Computed properties of W3Mo2S5Se5 (Cm)

The starting structure is that of WS2 (R3m), with 1/2 of the S replaced by Se and 2/5 of the W replaced by Mo in one ordered arrangement.

How was it computed?
r2SCAN+D3(BJ): meta-GGA DFT (our DFT code), gave the structure
HSE06+D3(BJ): hybrid DFT (our DFT code), at the r2SCAN+D3(BJ) geometry

Computing times, on virtual CPUs of a shared AMD EPYC server
Method | k-points | One run
r2SCAN+D3(BJ) (our DFT code) | 7×7×7 | 3.9 min on 4 CPUs
r2SCAN+D3(BJ) (VASP) | 7×7×7 | not given
r2SCAN-L (VASP) | 7×7×7 | not given
r2SCAN+D3(BJ)-ATM (our DFT code) | 7×7×7 | 3 min on 2 CPUs
HISS (our DFT code) | 5×5×5 | 4.5 min on 8 CPUs
HSE06+D3(BJ) (our DFT code) | 5×5×5 | 4.4 min on 8 CPUs
One run is the wall time to compute the 15-atom cell from scratch, at fixed geometry with those k-points, plus any analysis of its bands, orbitals and charges, which differs between methods. Semilocal runs correct the energies, forces and stresses of HISS (our DFT code) and HSE06+D3(BJ) (our DFT code) for a coarse k-mesh, and a single run's time leaves them out.

Spin-orbit coupling is left out of the properties listed below, though the crystal holds W. The formation energy's elemental references include the S8 molecule. The HSE06+D3(BJ) k-mesh is coarse, which can put its gap about 0.05 eV off.

What does the calculation predict?
Property | Method and value
Band gap (eV) | r2SCAN+D3(BJ) gives 1.05, HSE06+D3(BJ) gives 1.45
Formation energy (eV/atom) | r2SCAN+D3(BJ) gives −0.847
Volume per atom (Å³) | r2SCAN+D3(BJ) gives 19.26
Harmonic-mean hole mass (m_e) | r2SCAN+D3(BJ) gives 0.77, HSE06+D3(BJ) gives 0.72

In r2SCAN+D3(BJ) the gap is indirect; the valence edge is mainly W d and Mo d.

What is known of its stability?
At 0 K, the machine-learned potential MACE-MPA-0+D3(BJ) finds no imaginary vibration in a supercell of 30 atoms.

Where are the atoms?
The crystal is monoclinic (Cm). Its primitive cell in extended XYZ format, in Å:
15
Lattice="0 -3.2355 0 -6.4452 -1.6177 -0.0121 -1.9265 -1.6177 -13.8551" pbc="T T T"
S -6.563 -3.235 -12.216
S -3.182 -4.853 -11.759
S -2.781 -3.235 -9.062
S -5.871 -3.235 -6.698
S -2.016 -3.235 -3.484
Se -6.027 -4.853 -9.481
Se -2.609 -1.618 -6.264
Se -5.288 -4.853 -3.968
Se -4.912 -3.235 -1.147
Se -1.78 -1.618 -0.667
Mo -7.603 -3.235 -8.344
Mo -0.799 -3.235 -5.563
W -7.963 -4.853 -11.102
W -6.832 -3.235 -2.795
W -8.358 -3.235 -13.81